Relaxed structures: Ag2InGaTe4

Films of Ag2InGaTe4 with (100) faces were cut to different thicknesses. Each has the bulk's composition, and bare surfaces. Indices refer to the conventional cell of the ordered crystal (I-42m). On the tetragonal axes of the simpler crystal in which Ga and In aren't told apart, (100) is of the type {110}. The in-plane lattice was held at the bulk's, and all atoms relaxed.

The (100) surface of Ag2InGaTe4 (I-42m), 6.3 Å film, relaxed in HSE06:
16
Lattice="13.1502 0 0 0 6.2846 0 0 0 19.112" pbc="T T F"
Te 12.272 1.075 6.713
Te 0.879 5.21 6.713
In 6.575 3.142 7.17
Ga 0 3.142 8.331
Ag 10.584 0.14 8.645
Ag 2.567 6.145 8.645
Te 8.143 1.206 9.054
Te 5.008 5.079 9.054
Te 1.568 1.937 10.058
Te 11.583 4.348 10.058
Ag 4.009 3.003 10.467
Ag 9.142 3.282 10.467
Ga 6.575 0 10.781
In 0 0 11.942
Te 5.696 2.068 12.399
Te 7.454 4.217 12.399

The (100) surface of Ag2InGaTe4 (I-42m), 6.3 Å film, relaxed in PBEsol:
16
Lattice="12.7833 0 0 0 6.2691 0 0 0 19.112" pbc="T T F"
Te 11.873 1.059 6.644
Te 0.91 5.211 6.644
In 6.392 3.135 7.324
Ga 0 3.135 8.203
Ag 10.325 0.195 8.639
Ag 2.458 6.075 8.639
Te 7.927 1.213 9.146
Te 4.856 5.056 9.146
Te 1.536 1.921 9.966
Te 11.248 4.348 9.966
Ag 3.933 2.94 10.473
Ag 8.85 3.329 10.473
Ga 6.392 0 10.909
In 0 0 11.788
Te 5.482 2.076 12.468
Te 7.302 4.193 12.468

The (100) surface of Ag2InGaTe4 (I-42m), 6.3 Å film, relaxed in r2SCAN:
16
Lattice="13.0763 0 0 0 6.2895 0 0 0 19.112" pbc="T T F"
Te 12.184 1.079 6.708
Te 0.892 5.211 6.708
In 6.538 3.145 7.203
Ga 0 3.145 8.315
Ag 10.566 0.172 8.691
Ag 2.511 6.117 8.691
Te 8.104 1.199 9.051
Te 4.972 5.09 9.051
Te 1.566 1.946 10.062
Te 11.511 4.344 10.062
Ag 4.028 2.972 10.421
Ag 9.049 3.317 10.421
Ga 6.538 0 10.797
In 0 0 11.909
Te 5.646 2.066 12.404
Te 7.43 4.223 12.404

The (100) surface of Ag2InGaTe4 (I-42m), 9.4 Å film, relaxed in HSE06:
24
Lattice="13.1502 0 0 0 6.2846 0 0 0 22.2466" pbc="T T F"
Te 12.268 1.092 6.543
Te 0.882 5.193 6.543
In 6.575 3.142 7.369
Ga 0 3.142 8.168
Ag 10.346 0.373 8.397
Ag 2.804 5.911 8.397
Te 8.057 1.431 9.434
Te 5.093 4.853 9.434
Te 1.712 1.79 9.679
Te 11.438 4.495 9.679
In 0 0 11.123
Ga 6.575 0 11.123
Ag 3.812 3.142 11.123
Ag 9.338 3.142 11.123
Te 11.438 1.79 12.568
Te 1.712 4.495 12.568
Te 5.093 1.431 12.813
Te 8.057 4.853 12.813
Ag 2.804 0.373 13.849
Ag 10.346 5.911 13.849
Ga 0 3.142 14.079
In 6.575 3.142 14.878
Te 0.882 1.092 15.704
Te 12.268 5.193 15.704

The (100) surface of Ag2InGaTe4 (I-42m), 9.4 Å film, relaxed in PBEsol:
24
Lattice="12.7833 0 0 0 6.2691 0 0 0 22.2466" pbc="T T F"
Te 11.892 1.097 6.572
Te 0.892 5.172 6.572
In 6.392 3.135 7.389
Ga 0 3.135 8.181
Ag 10.13 0.4 8.473
Ag 2.653 5.869 8.473
Te 7.848 1.439 9.429
Te 4.935 4.83 9.429
Te 1.724 1.798 9.705
Te 11.059 4.471 9.705
In 0 0 11.123
Ga 6.392 0 11.123
Ag 3.742 3.135 11.123
Ag 9.041 3.135 11.123
Te 11.059 1.798 12.541
Te 1.724 4.471 12.541
Te 4.935 1.439 12.817
Te 7.848 4.83 12.817
Ag 2.653 0.4 13.774
Ag 10.13 5.869 13.774
Ga 0 3.135 14.065
In 6.392 3.135 14.858
Te 0.892 1.097 15.675
Te 11.892 5.172 15.675

The (100) surface of Ag2InGaTe4 (I-42m), 9.4 Å film, relaxed in r2SCAN:
24
Lattice="13.0763 0 0 0 6.2895 0 0 0 22.2466" pbc="T T F"
Te 12.183 1.106 6.536
Te 0.894 5.184 6.536
In 6.538 3.145 7.376
Ga 0 3.145 8.16
Ag 10.338 0.411 8.435
Ag 2.739 5.879 8.435
Te 8.017 1.433 9.429
Te 5.059 4.857 9.429
Te 1.725 1.8 9.679
Te 11.351 4.49 9.679
In 0 0 11.123
Ga 6.538 0 11.123
Ag 3.808 3.145 11.123
Ag 9.268 3.145 11.123
Te 11.351 1.8 12.567
Te 1.725 4.49 12.567
Te 5.059 1.433 12.818
Te 8.017 4.857 12.818
Ag 2.739 0.411 13.812
Ag 10.338 5.879 13.812
Ga 0 3.145 14.087
In 6.538 3.145 14.87
Te 0.894 1.106 15.711
Te 12.183 5.184 15.711

The (100) surface of Ag2InGaTe4 (I-42m), 12.5 Å film, relaxed in HSE06:
32
Lattice="13.1502 0 0 0 6.2846 0 0 0 25.3811" pbc="T T F"
Te 12.261 1.086 6.524
Te 0.889 5.198 6.524
In 6.575 3.142 7.388
Ga 0 3.142 8.147
Ag 10.38 0.322 8.379
Ag 2.771 5.963 8.379
Te 8.116 1.407 9.41
Te 5.034 4.878 9.41
Te 1.668 1.805 9.697
Te 11.482 4.48 9.697
Ga 6.575 0 11.027
Ag 9.675 2.86 11.15
Ag 3.476 3.425 11.15
In 0 0 11.194
Te 4.974 1.531 12.534
Te 8.176 4.753 12.534
Te 11.549 1.611 12.848
Te 1.601 4.674 12.848
Ag 3.1 0.283 14.232
In 6.575 3.142 14.187
Ag 10.051 6.002 14.232
Ga 0 3.142 14.355
Te 8.243 1.337 15.684
Te 4.907 4.947 15.684
Te 1.541 1.736 15.972
Te 11.609 4.549 15.972
Ag 3.804 2.821 17.003
Ag 9.346 3.464 17.003
Ga 6.575 0 17.234
In 0 0 17.993
Te 5.686 2.056 18.857
Te 7.464 4.228 18.857

The (100) surface of Ag2InGaTe4 (I-42m), 12.5 Å film, relaxed in PBEsol:
32
Lattice="12.7833 0 0 0 6.2691 0 0 0 25.3811" pbc="T T F"
Te 11.874 1.086 6.544
Te 0.909 5.183 6.544
In 6.392 3.135 7.445
Ga 0 3.135 8.127
Ag 10.142 0.362 8.449
Ag 2.641 5.907 8.449
Te 7.896 1.41 9.442
Te 4.887 4.859 9.442
Te 1.68 1.816 9.691
Te 11.103 4.453 9.691
In 0 0 11.139
Ga 6.392 0 11.091
Ag 9.394 2.86 11.153
Ag 3.389 3.41 11.153
Te 4.786 1.541 12.56
Te 7.998 4.728 12.56
Te 11.177 1.593 12.821
Te 1.606 4.676 12.821
Ag 3.002 0.275 14.228
In 6.392 3.135 14.242
Ag 9.781 5.994 14.228
Ga 0 3.135 14.29
Te 8.072 1.318 15.69
Te 4.711 4.951 15.69
Te 1.505 1.724 15.939
Te 11.279 4.545 15.939
Ag 3.751 2.773 16.932
Ag 9.033 3.497 16.932
Ga 6.392 0 17.254
In 0 0 17.936
Te 5.483 2.048 18.837
Te 7.301 4.221 18.837

The (100) surface of Ag2InGaTe4 (I-42m), 12.5 Å film, relaxed in r2SCAN:
32
Lattice="13.0763 0 0 0 6.2895 0 0 0 25.3811" pbc="T T F"
Te 12.173 1.097 6.529
Te 0.903 5.192 6.529
In 6.538 3.145 7.39
Ga 0 3.145 8.143
Ag 10.371 0.361 8.435
Ag 2.705 5.928 8.435
Te 8.067 1.404 9.4
Te 5.009 4.886 9.4
Te 1.68 1.822 9.706
Te 11.396 4.467 9.706
Ga 6.538 0 11.037
In 0 0 11.182
Ag 9.626 2.815 11.15
Ag 3.45 3.474 11.15
Te 4.929 1.55 12.515
Te 8.148 4.739 12.515
Te 11.467 1.595 12.866
Te 1.609 4.695 12.866
Ag 3.088 0.33 14.231
In 6.538 3.145 14.199
Ag 9.988 5.96 14.231
Ga 0 3.145 14.344
Te 8.219 1.323 15.675
Te 4.858 4.967 15.675
Te 1.529 1.741 15.982
Te 11.547 4.548 15.982
Ag 3.833 2.784 16.947
Ag 9.243 3.506 16.947
Ga 6.538 0 17.238
In 0 0 17.991
Te 5.635 2.048 18.852
Te 7.441 4.242 18.852

The (100) surface of Ag2InGaTe4 (I-42m), 15.7 Å film, relaxed in HSE06:
40
Lattice="13.1502 0 0 0 6.2846 0 0 0 28.5157" pbc="T T F"
Te 12.267 1.091 6.521
Te 0.883 5.193 6.521
In 6.575 3.142 7.371
Ga 0 3.142 8.155
Ag 10.383 0.333 8.375
Ag 2.767 5.951 8.375
Te 8.111 1.411 9.399
Te 5.039 4.873 9.399
Te 1.666 1.791 9.7
Te 11.484 4.494 9.7
Ga 6.575 0 11.02
Ag 9.618 2.919 11.131
Ag 3.532 3.365 11.131
In 0 0 11.211
Te 5.011 1.509 12.568
Te 8.139 4.776 12.568
Te 11.504 1.643 12.802
Te 1.646 4.642 12.802
Ag 3.386 0 14.258
Ag 9.764 0 14.258
Ga 0 3.142 14.258
In 6.575 3.142 14.258
Te 1.646 1.643 15.714
Te 11.504 4.642 15.714
Te 8.139 1.509 15.948
Te 5.011 4.776 15.948
In 0 0 17.305
Ag 3.532 2.919 17.385
Ag 9.618 3.365 17.385
Ga 6.575 0 17.496
Te 11.484 1.791 18.815
Te 1.666 4.494 18.815
Te 5.039 1.411 19.117
Te 8.111 4.873 19.117
Ag 2.767 0.333 20.141
Ag 10.383 5.951 20.141
Ga 0 3.142 20.361
In 6.575 3.142 21.144
Te 0.883 1.091 21.995
Te 12.267 5.193 21.995

The (100) surface of Ag2InGaTe4 (I-42m), 15.7 Å film, relaxed in PBEsol:
40
Lattice="12.7833 0 0 0 6.2691 0 0 0 28.5157" pbc="T T F"
Te 11.884 1.094 6.543
Te 0.9 5.175 6.543
In 6.392 3.135 7.419
Ga 0 3.135 8.146
Ag 10.149 0.375 8.447
Ag 2.634 5.894 8.447
Te 7.9 1.429 9.43
Te 4.884 4.84 9.43
Te 1.674 1.794 9.706
Te 11.109 4.475 9.706
Ga 6.392 0 11.057
Ag 9.35 2.916 11.149
Ag 3.433 3.353 11.149
In 0 0 11.188
Te 4.817 1.501 12.58
Te 7.966 4.768 12.58
Te 11.139 1.637 12.801
Te 1.644 4.632 12.801
Ag 3.275 0 14.258
Ag 9.508 0 14.258
Ga 0 3.135 14.258
In 6.392 3.135 14.258
Te 1.644 1.637 15.715
Te 11.139 4.632 15.715
Te 7.966 1.501 15.935
Te 4.817 4.768 15.935
In 0 0 17.328
Ag 3.433 2.916 17.367
Ag 9.35 3.353 17.367
Ga 6.392 0 17.459
Te 11.109 1.794 18.809
Te 1.674 4.475 18.809
Te 4.884 1.429 19.086
Te 7.9 4.84 19.086
Ag 2.634 0.375 20.069
Ag 10.149 5.894 20.069
Ga 0 3.135 20.37
In 6.392 3.135 21.097
Te 0.9 1.094 21.973
Te 11.884 5.175 21.973

The (100) surface of Ag2InGaTe4 (I-42m), 15.7 Å film, relaxed in r2SCAN:
40
Lattice="13.0763 0 0 0 6.2895 0 0 0 28.5157" pbc="T T F"
Te 12.181 1.104 6.52
Te 0.896 5.186 6.52
In 6.538 3.145 7.375
Ga 0 3.145 8.147
Ag 10.373 0.374 8.422
Ag 2.703 5.915 8.422
Te 8.066 1.412 9.391
Te 5.011 4.877 9.391
Te 1.68 1.804 9.704
Te 11.397 4.485 9.704
Ga 6.538 0 11.024
Ag 9.56 2.894 11.135
Ag 3.516 3.396 11.135
In 0 0 11.199
Te 4.966 1.512 12.559
Te 8.11 4.777 12.559
Te 11.425 1.64 12.81
Te 1.652 4.65 12.81
Ag 3.381 0 14.258
Ag 9.695 0 14.258
Ga 0 3.145 14.258
In 6.538 3.145 14.258
Te 1.652 1.64 15.706
Te 11.425 4.65 15.706
Te 8.11 1.512 15.957
Te 4.966 4.777 15.957
In 0 0 17.317
Ag 3.516 2.894 17.38
Ag 9.56 3.396 17.38
Ga 6.538 0 17.492
Te 11.397 1.804 18.812
Te 1.68 4.485 18.812
Te 5.011 1.412 19.124
Te 8.066 4.877 19.124
Ag 2.703 0.374 20.094
Ag 10.373 5.915 20.094
Ga 0 3.145 20.369
In 6.538 3.145 21.141
Te 0.896 1.104 21.996
Te 12.181 5.186 21.996
